Relaxed structures: La2IrGe3

In La2IrGe3, one Ir atom in 4 was replaced by Mn, Fe or Pd. All runs used one cell of 24 atoms, in which the atoms and the lattice relaxed.

La2IrGe3 (Fmmm), relaxed in r2SCAN:
{"group": "Fmmm", "cell": {"a": 8.584, "b": 8.724, "c": 14.761}, "sites": [["Ge", "8i", 0, 0, 0.33], ["Ge", "16n", 0.2488, 0, 0.0849], ["Ir", "8i", 0, 0, 0.1648], ["La", "8f", 0.25, 0.25, 0.25], ["La", "8h", 0, 0.244, 0]]}

La2IrGe3 (Fmmm), relaxed in PBEsol:
{"group": "Fmmm", "cell": {"a": 8.528, "b": 8.535, "c": 14.683}, "sites": [["Ge", "8i", 0, 0, 0.3305], ["Ge", "16m", 0, 0.2495, 0.0846], ["Ir", "8i", 0, 0, 0.1651], ["La", "8f", 0.25, 0.25, 0.25], ["La", "8g", 0.2435, 0, 0]]}

La2IrGe3 (Fmmm), relaxed in HSE06:
{"group": "Fmmm", "cell": {"a": 8.563, "b": 8.679, "c": 14.745}, "sites": [["Ge", "8i", 0, 0, 0.3301], ["Ge", "16n", 0.2486, 0, 0.0848], ["Ir", "8i", 0, 0, 0.1649], ["La", "8f", 0.25, 0.25, 0.25], ["La", "8h", 0, 0.2446, 0]]}

Mn substituting for Ir in La2IrGe3 (Fmmm), 1 in 4, spin-polarized, relaxed in r2SCAN:
24
Lattice="0 -4.3781 -7.3968 0 -4.3781 7.3968 -8.5857 0 0" pbc="T T T"
Ge -6.459 -4.378 -6.147
Ge -2.127 -4.378 -6.147
Ge -4.293 -4.378 -4.884
Ir 0 -4.378 -4.949
La -6.483 -6.53 -3.683
La -2.103 -6.53 -3.683
La -6.483 -2.227 -3.683
La -2.103 -2.227 -3.683
Ir -4.293 -4.378 -2.461
Ge 0 -4.378 -2.499
Ge -6.404 -4.378 -1.25
Ge -2.182 -4.378 -1.25
La -4.293 -6.562 -0.047
La 0 -6.601 -0.004
La -4.293 -2.194 -0.047
La 0 -2.155 -0.004
Ge -6.414 -4.378 1.252
Ge -2.172 -4.378 1.252
Mn -4.293 -4.378 2.451
Ge 0 -4.378 2.532
Ge -4.293 -4.378 4.896
Ir 0 -4.378 4.971
Ge -6.467 -4.378 6.138
Ge -2.118 -4.378 6.138

Mn substituting for Ir in La2IrGe3 (Fmmm), 1 in 4, spin-polarized, relaxed in PBEsol:
24
Lattice="0 -4.2628 -7.3478 0 -4.2628 7.3478 -8.5329 0 0" pbc="T T T"
Ge -6.406 -4.263 -6.108
Ge -2.127 -4.263 -6.108
Ge -4.266 -4.263 -4.857
Ir 0 -4.263 -4.922
La -6.434 -6.374 -3.657
La -2.099 -6.374 -3.657
La -6.434 -2.151 -3.657
La -2.099 -2.151 -3.657
Ge 0 -4.263 -2.481
Ir -4.266 -4.263 -2.436
Ge -6.382 -4.263 -1.232
Ge -2.151 -4.263 -1.232
La -4.266 -6.37 -0.044
La 0 -6.435 0.002
La -4.266 -2.155 -0.044
La 0 -2.09 0.002
Ge -6.344 -4.263 1.266
Ge -2.189 -4.263 1.266
Mn -4.266 -4.263 2.431
Ge 0 -4.263 2.491
Ge -4.266 -4.263 4.813
Ir 0 -4.263 4.928
Ge -6.409 -4.263 6.099
Ge -2.124 -4.263 6.099

Mn substituting for Ir in La2IrGe3 (Fmmm), 1 in 4, spin-polarized, relaxed in HSE06 (doubtful):
24
Lattice="0 -4.3589 -7.4074 0 -4.3589 7.4074 -8.5823 0 0" pbc="T T T"
Ge -6.462 -4.359 -6.156
Ge -2.12 -4.359 -6.156
Ge -4.291 -4.359 -4.891
Ir 0 -4.359 -4.95
La -6.514 -6.485 -3.675
La -2.068 -6.485 -3.675
La -6.514 -2.233 -3.675
La -2.068 -2.233 -3.675
Ir -4.291 -4.359 -2.473
Ge 0 -4.359 -2.494
Ge -6.391 -4.359 -1.255
Ge -2.192 -4.359 -1.255
La -4.291 -6.553 -0.072
La -4.291 -2.165 -0.072
La 0 -6.562 -0.008
La 0 -2.156 -0.008
Ge -6.434 -4.359 1.238
Ge -2.148 -4.359 1.238
Mn -4.291 -4.359 2.457
Ge 0 -4.359 2.541
Ge -4.291 -4.359 4.934
Ir 0 -4.359 4.973
Ge -6.477 -4.359 6.148
Ge -2.106 -4.359 6.148

Fe substituting for Ir in La2IrGe3 (Fmmm), 1 in 4, spin-polarized, relaxed in r2SCAN:
24
Lattice="0 -4.3701 -7.3802 0 -4.3701 7.3802 -8.5725 0 0" pbc="T T T"
Ge -6.438 -4.37 -6.128
Ge -2.134 -4.37 -6.128
Ge -4.286 -4.37 -4.866
Ir 0 -4.37 -4.946
La -6.472 -6.533 -3.672
La -2.101 -6.533 -3.672
La -6.472 -2.207 -3.672
La -2.101 -2.207 -3.672
Ge 0 -4.37 -2.493
Ir -4.286 -4.37 -2.433
Ge -6.405 -4.37 -1.237
Ge -2.168 -4.37 -1.237
La -4.286 -6.545 -0.065
La -4.286 -2.195 -0.065
La 0 -6.592 0.006
La 0 -2.148 0.006
Ge -6.358 -4.37 1.284
Ge -2.215 -4.37 1.284
Fe -4.286 -4.37 2.437
Ge 0 -4.37 2.513
Ge -4.286 -4.37 4.802
Ir 0 -4.37 4.955
Ge -6.443 -4.37 6.12
Ge -2.129 -4.37 6.12

Fe substituting for Ir in La2IrGe3 (Fmmm), 1 in 4, spin-polarized, relaxed in PBEsol:
24
Lattice="0 -4.2638 -7.3231 0 -4.2638 7.3231 -8.5158 0 0" pbc="T T T"
Ge -6.387 -4.264 -6.091
Ge -2.129 -4.264 -6.091
Ir 0 -4.264 -4.909
Ge -4.258 -4.264 -4.842
La -6.41 -6.382 -3.648
La -2.106 -6.382 -3.648
La -6.41 -2.146 -3.648
La -2.106 -2.146 -3.648
Ge 0 -4.264 -2.468
Ir -4.258 -4.264 -2.42
Ge -6.373 -4.264 -1.213
Ge -2.143 -4.264 -1.213
La -4.258 -6.359 -0.028
La 0 -6.447 -0.001
La -4.258 -2.169 -0.028
La 0 -2.08 -0.001
Ge -6.299 -4.264 1.29
Ge -2.217 -4.264 1.29
Fe -4.258 -4.264 2.414
Ge 0 -4.264 2.473
Ge -4.258 -4.264 4.738
Ir 0 -4.264 4.913
Ge -6.376 -4.264 6.067
Ge -2.14 -4.264 6.067

Fe substituting for Ir in La2IrGe3 (Fmmm), 1 in 4, spin-polarized, relaxed in HSE06 (doubtful):
24
Lattice="0 -4.3648 -7.3761 0 -4.3648 7.3761 -8.5585 0 0" pbc="T T T"
Ge -6.439 -4.365 -6.124
Ge -2.12 -4.365 -6.124
Ge -4.279 -4.365 -4.876
Ir 0 -4.365 -4.917
La -6.475 -6.511 -3.664
La -2.084 -6.511 -3.664
La -6.475 -2.218 -3.664
La -2.084 -2.218 -3.664
Ir -4.279 -4.365 -2.465
Ge 0 -4.365 -2.469
Ge -6.366 -4.365 -1.239
Ge -2.192 -4.365 -1.239
La -4.279 -6.571 -0.077
La -4.279 -2.159 -0.077
La 0 -6.579 -0.001
La 0 -2.151 -0.001
Ge -6.391 -4.365 1.26
Ge -2.168 -4.365 1.26
Fe -4.279 -4.365 2.425
Ge 0 -4.365 2.522
Ge -4.279 -4.365 4.851
Ir 0 -4.365 4.947
Ge -6.444 -4.365 6.124
Ge -2.115 -4.365 6.124

Pd substituting for Ir in La2IrGe3 (Fmmm), 1 in 4, relaxed in r2SCAN:
24
Lattice="0 -4.3685 -7.3919 0 -4.3685 7.3919 -8.5815 0 0" pbc="T T T"
Ge -6.451 -4.368 -6.135
Ge -2.13 -4.368 -6.135
Ge -4.291 -4.368 -4.871
Ir 0 -4.368 -4.936
La -6.478 -6.533 -3.681
La -2.104 -6.533 -3.681
La -6.478 -2.204 -3.681
La -2.104 -2.204 -3.681
Ge 0 -4.368 -2.494
Ir -4.291 -4.368 -2.434
Ge -6.419 -4.368 -1.25
Ge -2.162 -4.368 -1.25
La -4.291 -6.539 -0.057
La -4.291 -2.198 -0.057
La 0 -6.592 0.003
La 0 -2.145 0.003
Ge -6.443 -4.368 1.239
Ge -2.139 -4.368 1.239
Pd -4.291 -4.368 2.442
Ge 0 -4.368 2.506
Ge -4.291 -4.368 4.905
Ir 0 -4.368 4.942
Ge -6.459 -4.368 6.141
Ge -2.123 -4.368 6.141

Pd substituting for Ir in La2IrGe3 (Fmmm), 1 in 4, relaxed in PBEsol:
24
Lattice="0 -4.271 -7.3516 0 -4.271 7.3516 -8.5291 0 0" pbc="T T T"
Ge -6.406 -4.271 -6.109
Ge -2.124 -4.271 -6.109
Ge -4.265 -4.271 -4.859
Ir 0 -4.271 -4.902
La -6.44 -6.385 -3.659
La -2.089 -6.385 -3.659
La -6.44 -2.157 -3.659
La -2.089 -2.157 -3.659
Ge 0 -4.271 -2.465
Ir -4.265 -4.271 -2.434
Ge -6.382 -4.271 -1.235
Ge -2.147 -4.271 -1.235
La -4.265 -6.387 -0.052
La -4.265 -2.155 -0.052
La 0 -6.45 0.002
La 0 -2.092 0.002
Ge -6.398 -4.271 1.235
Ge -2.131 -4.271 1.235
Pd -4.265 -4.271 2.435
Ge 0 -4.271 2.479
Ge -4.265 -4.271 4.877
Ir 0 -4.271 4.906
Ge -6.411 -4.271 6.108
Ge -2.118 -4.271 6.108

Pd substituting for Ir in La2IrGe3 (Fmmm), 1 in 4, relaxed in HSE06:
24
Lattice="0 -4.3489 -7.3863 0 -4.3489 7.3863 -8.5635 0 0" pbc="T T T"
Ge -6.442 -4.349 -6.129
Ge -2.122 -4.349 -6.129
Ge -4.282 -4.349 -4.866
Ir 0 -4.349 -4.93
La -6.465 -6.504 -3.679
La -2.099 -6.504 -3.679
La -6.465 -2.194 -3.679
La -2.099 -2.194 -3.679
Ge 0 -4.349 -2.494
Ir -4.282 -4.349 -2.435
Ge -6.403 -4.349 -1.251
Ge -2.16 -4.349 -1.251
La -4.282 -6.517 -0.057
La -4.282 -2.181 -0.057
La 0 -6.554 0.003
La 0 -2.144 0.003
Ge -6.43 -4.349 1.236
Ge -2.134 -4.349 1.236
Pd -4.282 -4.349 2.442
Ge 0 -4.349 2.506
Ge -4.282 -4.349 4.904
Ir 0 -4.349 4.936
Ge -6.449 -4.349 6.138
Ge -2.114 -4.349 6.138
